Relaxed structures: Ni5Cu3In4

In Ni5Cu3In4, one Cu atom in 9 (next to 5 In and 9 Ni) was replaced by Pd, Pt or Au. All runs used one cell of 36 atoms, in which the atoms and the lattice relaxed.

Ni5Cu3In4 (P3m1), relaxed in r2SCAN+rVV10:
{"group": "P3m1", "cell": {"a": 4.239, "c": 10.553}, "sites": [["Cu", "1a", 0, 0, 0.0002], ["Cu", "1b", "1/3", "2/3", 0.0818], ["Cu", "1b", "1/3", "2/3", 0.5833], ["In", "1b", "1/3", "2/3", 0.3456], ["In", "1b", "1/3", "2/3", 0.8414], ["In", "1c", "2/3", "1/3", 0.159], ["In", "1c", "2/3", "1/3", 0.6548], ["Ni", "1a", 0, 0, 0.2546], ["Ni", "1a", 0, 0, 0.5008], ["Ni", "1a", 0, 0, 0.7516], ["Ni", "1c", "2/3", "1/3", 0.4127], ["Ni", "1c", "2/3", "1/3", 0.9142]]}

Ni5Cu3In4 (P3m1), relaxed in HSE06:
{"group": "P3m1", "cell": {"a": 4.269, "c": 10.665}, "sites": [["Cu", "1a", 0, 0, 0.001], ["Cu", "1b", "1/3", "2/3", 0.4172], ["Cu", "1b", "1/3", "2/3", 0.9187], ["In", "1b", "1/3", "2/3", 0.1594], ["In", "1b", "1/3", "2/3", 0.6538], ["In", "1c", "2/3", "1/3", 0.3445], ["In", "1c", "2/3", "1/3", 0.8386], ["Ni", "1a", 0, 0, 0.2499], ["Ni", "1a", 0, 0, 0.4994], ["Ni", "1a", 0, 0, 0.7466], ["Ni", "1c", "2/3", "1/3", 0.0846], ["Ni", "1c", "2/3", "1/3", 0.5863]]}

Pd substituting for Cu (next to 5 In and 9 Ni) in Ni5Cu3In4 (P3m1), 1 in 9, relaxed in r2SCAN:
{"group": "P31m", "cell": {"a": 7.396, "c": 10.617}, "sites": [["Cu", "1a", 0, 0, 0.9208], ["Cu", "2b", "1/3", "2/3", 0.4157], ["Cu", "2b", "1/3", "2/3", 0.9166], ["Cu", "3c", 0, 0.6664, 0], ["In", "1a", 0, 0, 0.1587], ["In", "1a", 0, 0, 0.6603], ["In", "2b", "1/3", "2/3", 0.157], ["In", "2b", "1/3", "2/3", 0.653], ["In", "3c", 0, 0.3327, 0.8409], ["In", "3c", 0, 0.3388, 0.3438], ["Ni", "3c", 0, 0.3293, 0.5874], ["Ni", "3c", 0, 0.3331, 0.0853], ["Ni", "3c", 0, 0.6556, 0.5019], ["Ni", "3c", 0, 0.6646, 0.7456], ["Ni", "3c", 0, 0.667, 0.2483], ["Pd", "1a", 0, 0, 0.4158]]}

Pd substituting for Cu (next to 5 In and 9 Ni) in Ni5Cu3In4 (P3m1), 1 in 9, relaxed in PBEsol:
{"group": "P31m", "cell": {"a": 7.365, "c": 10.57}, "sites": [["Cu", "1a", 0, 0, 0.9216], ["Cu", "2b", "1/3", "2/3", 0.4149], ["Cu", "2b", "1/3", "2/3", 0.9159], ["Cu", "3c", 0, 0.334, 0.9999], ["In", "1a", 0, 0, 0.1595], ["In", "1a", 0, 0, 0.6615], ["In", "2b", "1/3", "2/3", 0.1566], ["In", "2b", "1/3", "2/3", 0.6525], ["In", "3c", 0, 0.6613, 0.3438], ["In", "3c", 0, 0.6676, 0.8411], ["Ni", "3c", 0, 0.3329, 0.2484], ["Ni", "3c", 0, 0.336, 0.7457], ["Ni", "3c", 0, 0.3444, 0.5018], ["Ni", "3c", 0, 0.6674, 0.0855], ["Ni", "3c", 0, 0.6717, 0.5875], ["Pd", "1a", 0, 0, 0.4167]]}

Pd substituting for Cu (next to 5 In and 9 Ni) in Ni5Cu3In4 (P3m1), 1 in 9, relaxed in r2SCAN+rVV10:
{"group": "P31m", "cell": {"a": 7.365, "c": 10.566}, "sites": [["Cu", "1a", 0, 0, 0.9205], ["Cu", "2b", "1/3", "2/3", 0.4158], ["Cu", "2b", "1/3", "2/3", 0.9167], ["Cu", "3c", 0, 0.6664, 0.9999], ["In", "1a", 0, 0, 0.1585], ["In", "1a", 0, 0, 0.6607], ["In", "2b", "1/3", "2/3", 0.1572], ["In", "2b", "1/3", "2/3", 0.6534], ["In", "3c", 0, 0.3328, 0.8409], ["In", "3c", 0, 0.3389, 0.3435], ["Ni", "3c", 0, 0.3291, 0.5871], ["Ni", "3c", 0, 0.3331, 0.0852], ["Ni", "3c", 0, 0.6559, 0.5019], ["Ni", "3c", 0, 0.6647, 0.7459], ["Ni", "3c", 0, 0.6673, 0.2484], ["Pd", "1a", 0, 0, 0.4159]]}

Pd substituting for Cu (next to 5 In and 9 Ni) in Ni5Cu3In4 (P3m1), 1 in 9, relaxed in HSE06:
{"group": "P31m", "cell": {"a": 7.417, "c": 10.672}, "sites": [["Cu", "1a", 0, 0, 0.0789], ["Cu", "2b", "1/3", "2/3", 0.0831], ["Cu", "2b", "1/3", "2/3", 0.5842], ["Cu", "3c", 0, 0.3335, 0.999], ["In", "1a", 0, 0, 0.3413], ["In", "1a", 0, 0, 0.8399], ["In", "2b", "1/3", "2/3", 0.3475], ["In", "2b", "1/3", "2/3", 0.842], ["In", "3c", 0, 0.6627, 0.6565], ["In", "3c", 0, 0.6673, 0.1613], ["Ni", "3c", 0, 0.3342, 0.7502], ["Ni", "3c", 0, 0.3353, 0.2534], ["Ni", "3c", 0, 0.3442, 0.4983], ["Ni", "3c", 0, 0.6667, 0.9155], ["Ni", "3c", 0, 0.6704, 0.4131], ["Pd", "1a", 0, 0, 0.5844]]}

Pt substituting for Cu (next to 5 In and 9 Ni) in Ni5Cu3In4 (P3m1), 1 in 9, relaxed in r2SCAN:
{"group": "P31m", "cell": {"a": 7.395, "c": 10.633}, "sites": [["Cu", "1a", 0, 0, 0.0745], ["Cu", "2b", "1/3", "2/3", 0.0854], ["Cu", "2b", "1/3", "2/3", 0.5859], ["Cu", "3c", 0, 0.6654, 0], ["In", "1a", 0, 0, 0.3322], ["In", "1a", 0, 0, 0.8383], ["In", "2b", "1/3", "2/3", 0.3488], ["In", "2b", "1/3", "2/3", 0.8448], ["In", "3c", 0, 0.3317, 0.1589], ["In", "3c", 0, 0.3399, 0.6571], ["Ni", "3c", 0, 0.3262, 0.4134], ["Ni", "3c", 0, 0.3314, 0.9148], ["Ni", "3c", 0, 0.6549, 0.4986], ["Ni", "3c", 0, 0.6618, 0.2545], ["Ni", "3c", 0, 0.6665, 0.7517], ["Pt", "1a", 0, 0, 0.578]]}

Pt substituting for Cu (next to 5 In and 9 Ni) in Ni5Cu3In4 (P3m1), 1 in 9, relaxed in PBEsol:
{"group": "P31m", "cell": {"a": 7.365, "c": 10.586}, "sites": [["Cu", "1a", 0, 0, 0.0748], ["Cu", "2b", "1/3", "2/3", 0.0854], ["Cu", "2b", "1/3", "2/3", 0.5859], ["Cu", "3c", 0, 0.3347, 0], ["In", "1a", 0, 0, 0.3317], ["In", "1a", 0, 0, 0.8386], ["In", "2b", "1/3", "2/3", 0.3487], ["In", "2b", "1/3", "2/3", 0.8446], ["In", "3c", 0, 0.6597, 0.6573], ["In", "3c", 0, 0.6682, 0.1589], ["Ni", "3c", 0, 0.3327, 0.7516], ["Ni", "3c", 0, 0.3383, 0.2543], ["Ni", "3c", 0, 0.345, 0.4986], ["Ni", "3c", 0, 0.6686, 0.9148], ["Ni", "3c", 0, 0.6745, 0.4136], ["Pt", "1a", 0, 0, 0.5779]]}

Pt substituting for Cu (next to 5 In and 9 Ni) in Ni5Cu3In4 (P3m1), 1 in 9, relaxed in r2SCAN+rVV10:
{"group": "P31m", "cell": {"a": 7.365, "c": 10.582}, "sites": [["Cu", "1a", 0, 0, 0.0756], ["Cu", "2b", "1/3", "2/3", 0.085], ["Cu", "2b", "1/3", "2/3", 0.5853], ["Cu", "3c", 0, 0.6656, 0.0001], ["In", "1a", 0, 0, 0.3323], ["In", "1a", 0, 0, 0.8392], ["In", "2b", "1/3", "2/3", 0.3481], ["In", "2b", "1/3", "2/3", 0.8443], ["In", "3c", 0, 0.332, 0.159], ["In", "3c", 0, 0.3405, 0.6575], ["Ni", "3c", 0, 0.3263, 0.4138], ["Ni", "3c", 0, 0.3318, 0.915], ["Ni", "3c", 0, 0.6552, 0.4985], ["Ni", "3c", 0, 0.6622, 0.2542], ["Ni", "3c", 0, 0.6673, 0.7515], ["Pt", "1a", 0, 0, 0.5786]]}

Pt substituting for Cu (next to 5 In and 9 Ni) in Ni5Cu3In4 (P3m1), 1 in 9, relaxed in HSE06:
{"group": "P31m", "cell": {"a": 7.414, "c": 10.689}, "sites": [["Cu", "1a", 0, 0, 0.0784], ["Cu", "2b", "1/3", "2/3", 0.0833], ["Cu", "2b", "1/3", "2/3", 0.5841], ["Cu", "3c", 0, 0.3332, 0.999], ["In", "1a", 0, 0, 0.3375], ["In", "1a", 0, 0, 0.8404], ["In", "2b", "1/3", "2/3", 0.3479], ["In", "2b", "1/3", "2/3", 0.8424], ["In", "3c", 0, 0.6604, 0.6572], ["In", "3c", 0, 0.6673, 0.1611], ["Ni", "3c", 0, 0.333, 0.7495], ["Ni", "3c", 0, 0.3363, 0.2535], ["Ni", "3c", 0, 0.3434, 0.4987], ["Ni", "3c", 0, 0.6661, 0.9156], ["Ni", "3c", 0, 0.6717, 0.414], ["Pt", "1a", 0, 0, 0.5823]]}

Au substituting for Cu (next to 5 In and 9 Ni) in Ni5Cu3In4 (P3m1), 1 in 9, relaxed in r2SCAN:
{"group": "P31m", "cell": {"a": 7.402, "c": 10.668}, "sites": [["Au", "1a", 0, 0, 0.5736], ["Cu", "1a", 0, 0, 0.0745], ["Cu", "2b", "1/3", "2/3", 0.0859], ["Cu", "2b", "1/3", "2/3", 0.5851], ["Cu", "3c", 0, 0.6647, 0.001], ["In", "1a", 0, 0, 0.3276], ["In", "1a", 0, 0, 0.8397], ["In", "2b", "1/3", "2/3", 0.3484], ["In", "2b", "1/3", "2/3", 0.8458], ["In", "3c", 0, 0.3323, 0.1581], ["In", "3c", 0, 0.3427, 0.658], ["Ni", "3c", 0, 0.3269, 0.4124], ["Ni", "3c", 0, 0.3302, 0.9143], ["Ni", "3c", 0, 0.6523, 0.4982], ["Ni", "3c", 0, 0.6618, 0.2541], ["Ni", "3c", 0, 0.6672, 0.7553]]}

Au substituting for Cu (next to 5 In and 9 Ni) in Ni5Cu3In4 (P3m1), 1 in 9, relaxed in PBEsol:
{"group": "P31m", "cell": {"a": 7.372, "c": 10.621}, "sites": [["Au", "1a", 0, 0, 0.5774], ["Cu", "1a", 0, 0, 0.0783], ["Cu", "2b", "1/3", "2/3", 0.0842], ["Cu", "2b", "1/3", "2/3", "7/12"], ["Cu", "3c", 0, 0.3343, 0.0009], ["In", "1a", 0, 0, 0.3306], ["In", "1a", 0, 0, 0.8429], ["In", "2b", "1/3", "2/3", 0.3469], ["In", "2b", "1/3", "2/3", 0.8442], ["In", "3c", 0, 0.6558, 0.6581], ["In", "3c", 0, 0.6669, 0.1583], ["Ni", "3c", 0, 0.3305, 0.755], ["Ni", "3c", 0, 0.3367, 0.2537], ["Ni", "3c", 0, 0.3462, 0.4979], ["Ni", "3c", 0, 0.6681, 0.9145], ["Ni", "3c", 0, 0.6724, 0.4128]]}

Au substituting for Cu (next to 5 In and 9 Ni) in Ni5Cu3In4 (P3m1), 1 in 9, relaxed in r2SCAN+rVV10:
{"group": "P31m", "cell": {"a": 7.373, "c": 10.614}, "sites": [["Au", "1a", 0, 0, 0.4228], ["Cu", "1a", 0, 0, 0.9219], ["Cu", "2b", "1/3", "2/3", 0.417], ["Cu", "2b", "1/3", "2/3", 0.9159], ["Cu", "3c", 0, 0.6657, 0.9992], ["In", "1a", 0, 0, 0.1572], ["In", "1a", 0, 0, 0.6696], ["In", "2b", "1/3", "2/3", 0.1558], ["In", "2b", "1/3", "2/3", 0.6535], ["In", "3c", 0, 0.3331, 0.8414], ["In", "3c", 0, 0.3441, 0.3415], ["Ni", "3c", 0, 0.328, 0.5869], ["Ni", "3c", 0, 0.3319, 0.0853], ["Ni", "3c", 0, 0.6538, 0.5022], ["Ni", "3c", 0, 0.6634, 0.7465], ["Ni", "3c", 0, 0.6693, 0.2451]]}

Au substituting for Cu (next to 5 In and 9 Ni) in Ni5Cu3In4 (P3m1), 1 in 9, relaxed in HSE06:
{"group": "P31m", "cell": {"a": 7.421, "c": 10.725}, "sites": [["Au", "1a", 0, 0, 0.4224], ["Cu", "1a", 0, 0, 0.9215], ["Cu", "2b", "1/3", "2/3", 0.4172], ["Cu", "2b", "1/3", "2/3", 0.9168], ["Cu", "3c", 0, 0.6661, 0.0006], ["In", "1a", 0, 0, 0.1577], ["In", "1a", 0, 0, 0.6677], ["In", "2b", "1/3", "2/3", 0.157], ["In", "2b", "1/3", "2/3", 0.6528], ["In", "3c", 0, 0.3333, 0.8391], ["In", "3c", 0, 0.3432, 0.3412], ["Ni", "3c", 0, 0.3285, 0.5861], ["Ni", "3c", 0, 0.3325, 0.0841], ["Ni", "3c", 0, 0.6543, 0.5017], ["Ni", "3c", 0, 0.6637, 0.7476], ["Ni", "3c", 0, 0.6688, 0.2474]]}
